Relaxed structures: Mg3Sn

One point defect at a time was put into Mg3Sn: Sn-on-Mg antisite; Sn vacancy; Mg interstitial. The perfect cell has 24 atoms. Its lattice was held, and the atoms relaxed.

Mg3Sn (P63/mmc), relaxed in r2SCAN:
{"group": "P6_3/mmc", "cell": {"a": 6.288, "c": 5.179}, "sites": [["Mg", "6h", 0.1653, 0.3306, 0.75], ["Sn", "2c", "1/3", "2/3", 0.25]]}

A neutral Sn-on-Mg antisite in Mg3Sn (P63/mmc), 24-atom cell, relaxed in r2SCAN:
24
Lattice="6.288 0 5.1788 -3.144 5.4455 5.1788 -3.144 -5.4455 5.1788" pbc="T T T"
Mg -1.615 -0.94 3.837
Mg 1.615 -0.94 3.931
Sn 0 1.585 3.884
Sn -3.146 -1.75 6.32
Mg -1.587 -4.517 6.478
Mg -0.011 -1.802 6.47
Sn 3.144 -1.796 6.473
Mg -1.557 0.928 6.469
Mg 1.557 0.957 6.464
Mg 4.731 0.957 6.483
Mg -3.133 3.644 6.477
Sn 0.002 3.696 6.627
Mg 1.532 -0.87 9.016
Sn 3.064 1.851 9.05
Mg 3.175 -3.665 9.061
Sn 0.08 -3.595 9.076
Mg -4.687 -0.985 9.074
Mg -1.601 -0.985 9.052
Sn -3.144 1.801 9.063
Mg -0.031 1.781 9.065
Mg 1.612 4.575 9.109
Mg 0 -1.753 11.652
Mg -1.564 0.912 11.65
Mg 1.564 0.912 11.655

A neutral Sn-on-Mg antisite in Mg3Sn (P63/mmc), 24-atom cell, relaxed in PBEsol:
24
Lattice="6.287 0 5.1649 -3.1435 5.4447 5.1649 -3.1435 -5.4447 5.1649" pbc="T T T"
Mg -1.607 -0.934 3.834
Mg 1.607 -0.934 3.913
Sn 0 1.63 3.874
Sn -3.148 -1.759 6.322
Mg 1.56 0.948 6.446
Mg -1.58 -4.518 6.46
Mg -0.011 -1.806 6.452
Sn 3.144 -1.799 6.456
Mg -1.564 0.927 6.452
Mg 4.727 0.948 6.466
Mg -3.133 3.639 6.461
Sn 0.005 3.686 6.59
Mg 3.174 -3.658 9.038
Sn 0.078 -3.599 9.049
Mg -4.688 -0.976 9.049
Mg -1.599 -0.976 9.028
Mg 1.538 -0.877 8.996
Sn -3.144 1.804 9.038
Mg -0.03 1.787 9.039
Sn 3.066 1.845 9.028
Mg 1.605 4.567 9.081
Mg 0 -1.767 11.621
Mg -1.564 0.912 11.618
Mg 1.564 0.912 11.624

A neutral Sn vacancy in Mg3Sn (P63/mmc), 24-atom cell, relaxed in r2SCAN:
{"group": "R32", "cell": {"a": 10.891, "c": 15.536}, "sites": [["Mg", "9d", 0, 0.5025, 0], ["Mg", "9e", 0, 0.1679, 0.5], ["Mg", "18f", 0.0016, 0.1662, 0.1652], ["Mg", "18f", 0.0021, 0.4983, 0.6659], ["Sn", "6c", 0, 0, 0.3359], ["Sn", "9e", 0, 0.662, 0.5]]}

A neutral Sn vacancy in Mg3Sn (P63/mmc), 24-atom cell, relaxed in PBEsol:
{"group": "R32", "cell": {"a": 10.889, "c": 15.495}, "sites": [["Mg", "9d", 0, 0.5028, 0], ["Mg", "9e", 0, 0.1676, 0.5], ["Mg", "18f", 0.0015, 0.1657, 0.1651], ["Mg", "18f", 0.0028, 0.4991, 0.666], ["Sn", "6c", 0, 0, 0.3353], ["Sn", "9e", 0, 0.6623, 0.5]]}

A neutral Mg interstitial in Mg3Sn (P63/mmc), 24-atom cell, relaxed in r2SCAN:
{"group": "P-1", "cell": {"a": 8.146, "b": 8.146, "c": 8.146, "alpha": 83.9, "beta": 83.9, "gamma": 83.9}, "sites": [["Mg", "1b", 0, 0, 0.5], ["Mg", "2i", 0.0546, 0.7834, 0.8433], ["Mg", "2i", 0.0631, 0.8573, 0.1859], ["Mg", "2i", 0.1052, 0.3305, 0.4384], ["Mg", "2i", 0.2306, 0.4522, 0.0885], ["Mg", "2i", 0.2528, 0.647, 0.4423], ["Mg", "2i", 0.2768, 0.0898, 0.9287], ["Mg", "2i", 0.3399, 0.0736, 0.2746], ["Mg", "2i", 0.4141, 0.2693, 0.5926], ["Mg", "2i", 0.4517, 0.5932, 0.757], ["Sn", "2i", 0.1189, 0.4413, 0.7655], ["Sn", "2i", 0.3207, 0.9313, 0.6256], ["Sn", "2i", 0.4119, 0.7482, 0.0876]]}

A neutral Mg interstitial in Mg3Sn (P63/mmc), 24-atom cell, relaxed in PBEsol:
{"group": "P-1", "cell": {"a": 8.136, "b": 8.136, "c": 8.136, "alpha": 84.01, "beta": 84.01, "gamma": 84.01}, "sites": [["Mg", "1c", 0, 0.5, 0], ["Mg", "2i", 0.0755, 0.2719, 0.3413], ["Mg", "2i", 0.0906, 0.9279, 0.2741], ["Mg", "2i", 0.1414, 0.8135, 0.9345], ["Mg", "2i", 0.2177, 0.1545, 0.9432], ["Mg", "2i", 0.269, 0.5933, 0.4139], ["Mg", "2i", 0.3296, 0.4384, 0.1039], ["Mg", "2i", 0.3556, 0.5598, 0.7465], ["Mg", "2i", 0.4086, 0.2433, 0.5496], ["Mg", "2i", 0.4519, 0.0896, 0.2318], ["Sn", "2i", 0.07, 0.3759, 0.6781], ["Sn", "2i", 0.2507, 0.9169, 0.5862], ["Sn", "2i", 0.4396, 0.7669, 0.1182]]}
